Relaxed structures: CoNi2Al3

In CoNi2Al3, every Al atom was replaced by In or Sn. Each began in the structure of CoNi2Al3, and the atoms and the lattice relaxed within its symmetry.

CoNi2Al3 (P-3m1), relaxed in r2SCAN (our DFT code):
{"group": "P-3m1", "cell": {"a": 4.033, "c": 4.942}, "sites": [["Al", "1b", 0, 0, 0.5], ["Al", "2d", "1/3", "2/3", 0.1655], ["Co", "1a", 0, 0, 0], ["Ni", "2d", "1/3", "2/3", 0.6717]]}

CoNi2Al3 (P-3m1), relaxed in AM05 (VASP):
{"group": "P-3m1", "cell": {"a": 4.032, "c": 4.939}, "sites": [["Al", "1b", 0, 0, 0.5], ["Al", "2d", "1/3", "2/3", 0.1651], ["Co", "1a", 0, 0, 0], ["Ni", "2d", "1/3", "2/3", 0.6704]]}

CoNi2Al3 (P-3m1), relaxed in r2SCAN+rVV10 (our DFT code):
{"group": "P-3m1", "cell": {"a": 4.025, "c": 4.932}, "sites": [["Al", "1b", 0, 0, 0.5], ["Al", "2d", "1/3", "2/3", 0.1656], ["Co", "1a", 0, 0, 0], ["Ni", "2d", "1/3", "2/3", 0.6716]]}

CoNi2Al3 (P-3m1), relaxed in HSE06 (our DFT code):
{"group": "P-3m1", "cell": {"a": 4.028, "c": 4.935}, "sites": [["Al", "1b", 0, 0, 0.5], ["Al", "2d", "1/3", "2/3", 0.166], ["Co", "1a", 0, 0, 0], ["Ni", "2d", "1/3", "2/3", 0.6762]]}

CoNi2In3 (P-3m1), spin-polarized, relaxed in AM05 (VASP):
{"group": "P-3m1", "cell": {"a": 4.367, "c": 5.364}, "sites": [["Co", "1a", 0, 0, 0], ["In", "1b", 0, 0, 0.5], ["In", "2d", "1/3", "2/3", 0.1682], ["Ni", "2d", "1/3", "2/3", 0.6739]]}

CoNi2In3 (P-3m1), spin-polarized, relaxed in r2SCAN+rVV10 (our DFT code):
{"group": "P-3m1", "cell": {"a": 4.41, "c": 5.379}, "sites": [["Co", "1a", 0, 0, 0], ["In", "1b", 0, 0, 0.5], ["In", "2d", "1/3", "2/3", 0.1716], ["Ni", "2d", "1/3", "2/3", 0.6745]]}

CoNi2Sn3 (P-3m1), unstable to distortion according to a learned potential, relaxed in PBEsol (our DFT code):
{"group": "P-3m1", "cell": {"a": 4.423, "c": 5.418}, "sites": [["Co", "1a", 0, 0, 0], ["Ni", "2d", "1/3", "2/3", 0.6688], ["Sn", "1b", 0, 0, 0.5], ["Sn", "2d", "1/3", "2/3", 0.1652]]}

CoNi2Sn3 (P-3m1), unstable to distortion according to a learned potential, relaxed in AM05 (VASP):
{"group": "P-3m1", "cell": {"a": 4.416, "c": 5.411}, "sites": [["Co", "1a", 0, 0, 0], ["Ni", "2d", "1/3", "2/3", 0.6685], ["Sn", "1b", 0, 0, 0.5], ["Sn", "2d", "1/3", "2/3", 0.165]]}

CoNi2Sn3 (P-3m1), unstable to distortion according to a learned potential, relaxed in r2SCAN+rVV10 (our DFT code):
{"group": "P-3m1", "cell": {"a": 4.416, "c": 5.42}, "sites": [["Co", "1a", 0, 0, 0], ["Ni", "2d", "1/3", "2/3", 0.6655], ["Sn", "1b", 0, 0, 0.5], ["Sn", "2d", "1/3", "2/3", 0.1641]]}

CoNi2Sn3 (P-3m1), unstable to distortion according to a learned potential, relaxed in HSE06 (our DFT code) (doubtful: it relaxed to a cell whose proportions differ from the given one's by over 8%):
{"group": "P-3m1", "cell": {"a": 4.254, "c": 5.938}, "sites": [["Co", "1a", 0, 0, 0], ["Ni", "2d", "1/3", "2/3", 0.6547], ["Sn", "1b", 0, 0, 0.5], ["Sn", "2d", "1/3", "2/3", 0.1631]]}

CoNi2Sn3 (P-3m1), held on the lattice of CoNi2Al3, relaxed in r2SCAN (our DFT code):
{"group": "P-3m1", "cell": {"a": 4.033, "c": 4.942}, "sites": [["Co", "1a", 0, 0, 0], ["Ni", "2d", "1/3", "2/3", 0.6659], ["Sn", "1b", 0, 0, 0.5], ["Sn", "2d", "1/3", "2/3", 0.165]]}

CoNi2Sn3 (P-3m1), held on the lattice of CoNi2Al3, relaxed in PBEsol (our DFT code):
{"group": "P-3m1", "cell": {"a": 4.032, "c": 4.94}, "sites": [["Co", "1a", 0, 0, 0], ["Ni", "2d", "1/3", "2/3", 0.6663], ["Sn", "1b", 0, 0, 0.5], ["Sn", "2d", "1/3", "2/3", 0.1651]]}

CoNi2Sn3 (P-3m1), held on the lattice of CoNi2Al3, relaxed in AM05 (VASP):
{"group": "P-3m1", "cell": {"a": 4.032, "c": 4.939}, "sites": [["Co", "1a", 0, 0, 0], ["Ni", "2d", "1/3", "2/3", 0.6663], ["Sn", "1b", 0, 0, 0.5], ["Sn", "2d", "1/3", "2/3", 0.1652]]}

CoNi2Sn3 (P-3m1), held on the lattice of CoNi2Al3, relaxed in r2SCAN+rVV10 (our DFT code):
{"group": "P-3m1", "cell": {"a": 4.025, "c": 4.932}, "sites": [["Co", "1a", 0, 0, 0], ["Ni", "2d", "1/3", "2/3", 0.666], ["Sn", "1b", 0, 0, 0.5], ["Sn", "2d", "1/3", "2/3", 0.1651]]}
